Relaxed structures: PdSnS

Films of PdSnS with (010) faces were cut to different thicknesses. Each has the bulk's composition, and bare surfaces. Indices refer to the conventional cell of the ordered crystal (Pca21). The in-plane lattice was held at the bulk's, and all atoms relaxed.

PdSnS (Pca21), relaxed in SCAN+rVV10 (VASP):
{"group": "Pca2_1", "cell": {"a": 6.14, "b": 6.151, "c": 6.107}, "sites": [["Pd", "4a", 0.0073, 0.2345, 0.9984], ["S", "4a", 0.1209, 0.1301, 0.3753], ["Sn", "4a", 0.1162, 0.6331, 0.111]]}

The (010) surface of PdSnS (Pca21), 6.1 Å film, relaxed in PBEsol (our DFT code):
12
Lattice="6.0916 0 0 0 6.1227 0 0 0 17.4767" pbc="T T F"
Sn 0.801 0.882 6.767
Sn 3.846 2.18 6.767
Pd 6.05 3.137 7.694
S 2.193 3.831 7.689
S 5.239 5.353 7.689
Pd 3.004 6.047 7.694
Pd 6.05 0.076 9.782
S 2.193 0.77 9.788
S 5.239 2.291 9.788
Pd 3.004 2.986 9.782
Sn 0.801 3.943 10.71
Sn 3.846 5.241 10.71

The (010) surface of PdSnS (Pca21), 6.1 Å film, relaxed in r2SCAN (VASP):
12
Lattice="6.1547 0 0 0 6.1821 0 0 0 17.4767" pbc="T T F"
Sn 0.79 0.86 6.722
Sn 3.868 2.231 6.722
Pd 6.112 3.143 7.594
Pd 3.034 6.131 7.594
S 2.236 3.847 7.727
S 5.313 5.426 7.727
S 2.236 0.756 9.75
S 5.313 2.335 9.75
Pd 6.112 0.051 9.883
Pd 3.034 3.04 9.883
Sn 0.79 3.951 10.755
Sn 3.868 5.322 10.755

The (010) surface of PdSnS (Pca21), 6.1 Å film, relaxed in SCAN+rVV10 (VASP):
12
Lattice="6.1072 0 0 0 6.1382 0 0 0 17.4767" pbc="T T F"
Sn 0.785 0.86 6.715
Sn 3.839 2.209 6.715
Pd 6.062 3.124 7.569
Pd 3.008 6.083 7.569
S 2.221 3.816 7.748
S 5.274 5.392 7.748
S 2.221 0.747 9.728
S 5.274 2.322 9.728
Pd 6.062 0.055 9.908
Pd 3.008 3.014 9.908
Sn 0.785 3.929 10.761
Sn 3.839 5.278 10.761

The (010) surface of PdSnS (Pca21), 12.2 Å film, relaxed in PBEsol (our DFT code):
24
Lattice="6.0916 0 0 0 6.1227 0 0 0 23.5933" pbc="T T F"
Sn 0.972 0.904 6.82
Sn 4.018 2.157 6.82
Pd 0.13 3.226 7.502
Pd 3.175 5.958 7.502
S 2.368 3.775 7.834
S 5.413 5.409 7.834
S 2.075 0.805 9.524
S 5.121 2.256 9.524
Pd 5.939 0.047 10.165
Pd 2.893 3.014 10.165
Sn 0.514 3.758 10.96
Sn 3.56 5.426 10.96
Sn 0.514 0.696 12.633
Sn 3.56 2.365 12.633
Pd 5.939 3.108 13.429
Pd 2.893 6.076 13.429
S 2.075 3.867 14.07
S 5.121 5.317 14.07
S 2.368 0.714 15.759
S 5.413 2.347 15.759
Pd 0.13 0.164 16.091
Pd 3.175 2.897 16.091
Sn 0.972 3.965 16.774
Sn 4.018 5.219 16.774

The (010) surface of PdSnS (Pca21), 12.2 Å film, relaxed in r2SCAN (VASP) (doubtful: this method may have relaxed the cell to another structure than the given one):
24
Lattice="6.1547 0 0 0 6.1821 0 0 0 23.5933" pbc="T T F"
Sn 1.312 0.904 7
Sn 4.389 2.187 7
Pd 0.471 3.309 7.032
Pd 3.548 5.964 7.032
S 2.643 3.873 7.662
S 5.721 5.4 7.662
S 1.76 0.881 9.648
S 4.837 2.21 9.648
Pd 5.71 0.022 10.203
Pd 2.632 3.069 10.203
Sn 0.226 3.781 10.896
Sn 3.303 5.492 10.896
Sn 0.226 0.69 12.698
Sn 3.303 2.401 12.698
Pd 5.71 3.113 13.39
Pd 2.632 6.16 13.39
S 1.76 3.972 13.945
S 4.837 5.301 13.945
S 2.643 0.782 15.931
S 5.721 2.309 15.931
Pd 0.471 0.218 16.561
Pd 3.548 2.873 16.561
Sn 1.312 3.995 16.593
Sn 4.389 5.278 16.593

The (010) surface of PdSnS (Pca21), 12.2 Å film, relaxed in SCAN+rVV10 (VASP) (doubtful: this method may have relaxed the cell to another structure than the given one):
24
Lattice="6.1072 0 0 0 6.1382 0 0 0 23.5933" pbc="T T F"
Sn 1.291 0.903 6.982
Sn 4.345 2.166 6.982
Pd 0.452 3.285 7.041
Pd 3.506 5.922 7.041
S 2.608 3.844 7.7
S 5.661 5.364 7.7
S 1.76 0.871 9.651
S 4.814 2.198 9.651
Pd 5.675 0.028 10.22
Pd 2.621 3.041 10.22
Sn 0.242 3.775 10.901
Sn 3.295 5.433 10.901
Sn 0.242 0.705 12.692
Sn 3.295 2.364 12.692
Pd 5.675 3.098 13.374
Pd 2.621 6.11 13.374
S 1.76 3.94 13.942
S 4.814 5.267 13.942
S 2.608 0.775 15.893
S 5.661 2.295 15.893
Pd 0.452 0.216 16.552
Pd 3.506 2.853 16.552
Sn 1.291 3.973 16.611
Sn 4.345 5.235 16.611

The (010) surface of PdSnS (Pca21), 18.3 Å film, relaxed in PBEsol (our DFT code):
36
Lattice="6.0916 0 0 0 6.1227 0 0 0 29.7099" pbc="T T F"
Sn 1.007 0.9 6.789
Sn 4.053 2.162 6.789
Pd 0.167 3.215 7.525
Pd 3.213 5.969 7.525
S 2.414 3.772 7.825
S 5.46 5.412 7.825
S 2.161 0.793 9.521
S 5.207 2.268 9.521
Pd 6.018 0.053 10.155
Pd 2.972 3.008 10.155
Sn 0.599 3.77 10.975
Sn 3.644 5.414 10.975
Sn 0.558 0.707 12.629
Sn 3.604 2.354 12.629
Pd 5.969 3.126 13.445
Pd 2.923 6.058 13.445
S 2.149 3.817 14.067
S 5.195 5.367 14.067
S 2.149 0.756 15.643
S 5.195 2.305 15.643
Pd 5.969 0.065 16.265
Pd 2.923 2.996 16.265
Sn 0.558 3.768 17.081
Sn 3.604 5.416 17.081
Sn 0.599 0.708 18.735
Sn 3.644 2.353 18.735
Pd 6.018 3.115 19.555
Pd 2.972 6.07 19.555
S 2.161 3.854 20.189
S 5.207 5.33 20.189
S 2.414 0.711 21.885
S 5.46 2.351 21.885
Pd 0.167 0.153 22.185
Pd 3.213 2.908 22.185
Sn 1.007 3.961 22.921
Sn 4.053 5.223 22.921
